Computed properties of Hf2AgIn (P4mm)

Hf2AgIn was modelled from Ti2AgIn (P4mm; itself made from ZrAg by substitution) by replacing Ti by Hf.

Method
LDA: plane-wave DFT (GPAW), gave the structure
r2SCAN+SOC: meta-GGA DFT (our DFT code), at the LDA geometry
PET-OMat-S: machine-learned potential, relaxed for itself
PBEsol: plane-wave DFT (our DFT code), relaxed for itself

Computing times, on virtual CPUs of a shared Intel Xeon (Granite Rapids) server
Method | k-points | One run
LDA (GPAW) | 11×11×6 | not given
PBEsol (our DFT code) | 11×11×6 | 1.7 min on 1 CPU
r2SCAN+SOC (our DFT code) | 11×11×6 | 8.3 min on 1 CPU
PET-OMat-S | n/a | under 1 s on 1 CPU
One run is the wall time to compute the 4-atom cell from scratch, at fixed geometry with those k-points, plus any analysis of its bands, orbitals and charges, which differs between methods.

The cell's proportions changed by 33% as it relaxed. The density of states is a broadened average over interpolated bands, and can be 20% or more from the value at the Fermi level itself. The Fermi velocity is from interpolated bands, which at times puts it 10 to 20% too low.

Properties
Property | LDA | r2SCAN+SOC | PET-OMat-S | PBEsol
Formation energy (eV/atom) | −0.161 | n/a | −0.121 | −0.142
Volume per atom (Å³) | 19.57 | n/a | 21.24 | 20.28
Bulk modulus (GPa) | n/a | n/a | 86 | n/a
Density of states at E_F (states/eV per atom) | 0.66 | 0.56 | n/a | 0.63
Highest phonon at Γ (cm⁻¹) | n/a | n/a | 144 | n/a
Mean Fermi velocity (10⁵ m/s) | 3.6 | 4.1 | n/a | 3.8

It has no band gap in LDA, and the states at the Fermi level are mainly Hf d. Local-orbital PBEsol in the program SIESTA has no result, as it relaxes the parent to another structure.

Stability
At 0 K, LDA in our DFT code finds no imaginary vibration at the zone centre.

Structure
Tetragonal, P4mm (No. 99), with a = 3.128 Å, c = 7.998 Å
Hf 1b (1/2, 1/2, 0.863), 1a (0, 0, 0.122)
Ag 1a (0, 0, 0.622)
In 1b (1/2, 1/2, 0.393)